Computed properties of Hf4TlSn2 (Cmmm)

Hf4TlSn2 was built from Hf4Al3 (P6/mmm) by replacing Al by Tl, then replacing 66.7% of the Tl by Sn in an ordered pattern.

Method
Structure relaxed by PBEsol in the program GPAW. Relaxed separately: the machine-learned potential PET-OMat-S.

Computing times, on virtual CPUs of a shared server
Method | k-points | One run
PBEsol (GPAW) | 7×7×7 | 1.7 min on 6 CPUs
SCAN (VASP) | 7×7×7 | not given
PET-OMat-S | n/a | under 1 s on 1 CPU
One run is the wall time to compute the 7-atom cell from scratch, at fixed geometry with those k-points, plus any analysis of its bands, orbitals and charges, which differs between methods.

The density of states is a broadened average over interpolated bands, and can be 20% or more from the value at the Fermi level itself.

Properties
Property | PBEsol | PET-OMat-S
Formation energy (eV/atom) | −0.080 | 0.006
Volume per atom (Å³) | 21.50 | 22.36
Bulk modulus (GPa) | n/a | 104
Density of states within 0.4 eV of E_F (states/eV per atom) | 0.54 | n/a

It has no band gap in PBEsol, and the states at the Fermi level are mainly Hf d.

Stability
At 0 K, PET-OMat-S finds no imaginary vibration in a supercell of 56 atoms. Its PBEsol energy of mixing from Hf4Tl3 and Hf4Sn3 in the P6/mmm structure is −7 meV/atom.

Structure
data_Hf4TlSn2
_symmetry_space_group_name_H-M 'Cmmm'
_symmetry_Int_Tables_number 65
_cell_length_a 5.723
_cell_length_b 9.87
_cell_length_c 5.329
_cell_angle_alpha 90
_cell_angle_beta 90
_cell_angle_gamma 90
loop_
_atom_site_label
_atom_site_fract_x
_atom_site_fract_y
_atom_site_fract_z
Sn1 0.25 0.25 0
Tl1 0 0.5 0
Hf1 0 0 0.2618
Hf2 0 0.3314 0.5